Relaxed structures: AuAgCuIn

One point defect at a time was put into AuAgCuIn: Ag vacancy; Cu-on-Ag antisite. The perfect cell has 36 atoms. Its lattice was held, and the atoms relaxed.

A neutral Ag vacancy in AuAgCuIn (P3m1), 36-atom cell, relaxed in r2SCAN (doubtful: the cells may differ in a second way, such as a distortion that only some of them made, so their differences needn't come from the stated change):
{"group": "R3m", "cell": {"a": 9.093, "c": 26.363}, "sites": [["Ag", "3a", 0, 0, 0.029], ["Ag", "3a", 0, 0, 0.3628], ["Ag", "18c", 0.0004, 0.3291, 0.359], ["Au", "9b", 0.2165, 0.433, 0.2672], ["Au", "9b", 0.2185, 0.1092, 0.271], ["Au", "9b", 0.2216, 0.1108, 0.9431], ["Cu", "3a", 0, 0, 0.1954], ["Cu", "3a", 0, 0, 0.5326], ["Cu", "3a", 0, 0, 0.8632], ["Cu", "18c", 0.0011, 0.2988, 0.8628], ["In", "9b", 0.2171, 0.1086, 0.7762], ["In", "9b", 0.2208, 0.4415, 0.1237], ["In", "9b", 0.2212, 0.4424, 0.7832]]}

A neutral Ag vacancy in AuAgCuIn (P3m1), 36-atom cell, relaxed in PBEsol:
{"group": "R3m", "cell": {"a": 8.945, "c": 26.377}, "sites": [["Ag", "3a", 0, 0, 0.362], ["Ag", "3a", 0, 0, 0.6952], ["Ag", "18c", 0.0006, 0.331, 0.6925], ["Au", "9b", 0.2199, 0.1099, 0.6051], ["Au", "9b", 0.2199, 0.4398, 0.6029], ["Au", "9b", 0.2212, 0.1106, 0.2757], ["Cu", "3a", 0, 0, 0.1963], ["Cu", "3a", 0, 0, 0.5291], ["Cu", "3a", 0, 0, 0.8646], ["Cu", "18c", 0.0271, 0.3599, 0.8629], ["In", "9b", 0.2177, 0.1089, 0.1101], ["In", "9b", 0.2211, 0.4422, 0.4546], ["In", "9b", 0.2214, 0.4428, 0.1164]]}

A neutral Cu-on-Ag antisite in AuAgCuIn (P3m1), 36-atom cell, relaxed in r2SCAN (doubtful: the cells may differ in a second way, such as a distortion that only some of them made, so their differences needn't come from the stated change):
{"group": "R3m", "cell": {"a": 9.093, "c": 26.363}, "sites": [["Ag", "3a", 0, 0, 0.03], ["Ag", "3a", 0, 0, 0.3505], ["Ag", "18c", 0.0047, 0.3348, 0.6928], ["Au", "9b", 0.2137, 0.1068, 0.6108], ["Au", "9b", 0.2138, 0.4276, 0.9333], ["Au", "9b", 0.2176, 0.1088, 0.9381], ["Cu", "3a", 0, 0, 0.2001], ["Cu", "3a", 0, 0, 0.5286], ["Cu", "3a", 0, 0, 0.6943], ["Cu", "3a", 0, 0, 0.8619], ["Cu", "18c", 0.0029, 0.2997, 0.5299], ["In", "9b", 0.2199, 0.11, 0.7816], ["In", "9b", 0.2207, 0.4414, 0.7911], ["In", "9b", 0.2209, 0.1105, 0.4444]]}

A neutral Cu-on-Ag antisite in AuAgCuIn (P3m1), 36-atom cell, relaxed in PBEsol:
{"group": "R3m", "cell": {"a": 8.945, "c": 26.377}, "sites": [["Ag", "3a", 0, 0, 0.362], ["Ag", "3a", 0, 0, 0.6876], ["Ag", "18c", 0.0032, 0.3335, 0.0263], ["Au", "9b", 0.2161, 0.1081, 0.9431], ["Au", "9b", 0.218, 0.436, 0.2689], ["Au", "9b", 0.219, 0.1095, 0.2722], ["Cu", "3a", 0, 0, 0.0264], ["Cu", "3a", 0, 0, 0.1955], ["Cu", "3a", 0, 0, 0.5312], ["Cu", "3a", 0, 0, 0.8626], ["Cu", "18c", 0.0024, 0.3098, 0.8632], ["In", "9b", 0.22, 0.11, 0.1146], ["In", "9b", 0.2212, 0.4423, 0.1211], ["In", "9b", 0.2213, 0.1106, 0.7792]]}
